Relaxed structures: KF

Films of KF with (110) faces were cut to different thicknesses. Each has the bulk's composition, and bare surfaces. The in-plane lattice was held at the bulk's, and all atoms relaxed.

The (110) surface of KF (Fm-3m), 5.6 Å film, relaxed in PBEsol (Quantum ESPRESSO):
6
Lattice="3.7472 0 0 0 5.2994 0 0 0 16.7543" pbc="T T F"
F 1.874 0 6.603
K 1.874 2.65 6.584
K 0 0 8.377
F 0 2.65 8.377
F 1.874 0 10.151
K 1.874 2.65 10.17

The (110) surface of KF (Fm-3m), 11.3 Å film, relaxed in PBEsol (Quantum ESPRESSO):
12
Lattice="3.7472 0 0 0 5.2994 0 0 0 22.3858" pbc="T T F"
F 1.874 0 6.637
K 1.874 2.65 6.583
F 0 2.65 8.307
K 0 0 8.356
F 1.874 0 10.297
K 1.874 2.65 10.256
K 0 0 12.13
F 0 2.65 12.089
K 1.874 2.65 14.029
F 1.874 0 14.079
F 0 2.65 15.749
K 0 0 15.803

The (110) surface of KF (Fm-3m), 16.9 Å film, relaxed in PBEsol (Quantum ESPRESSO):
18
Lattice="3.7472 0 0 0 5.2994 0 0 0 28.0172" pbc="T T F"
F 1.874 0 6.634
K 1.874 2.65 6.588
F 0 2.65 8.317
K 0 0 8.355
F 1.874 0 10.284
K 1.874 2.65 10.262
K 0 0 12.133
F 0 2.65 12.123
F 1.874 0 14.009
K 1.874 2.65 14.009
K 0 0 15.884
F 0 2.65 15.894
F 1.874 0 17.734
K 1.874 2.65 17.755
K 0 0 19.662
F 0 2.65 19.7
F 1.874 0 21.383
K 1.874 2.65 21.43
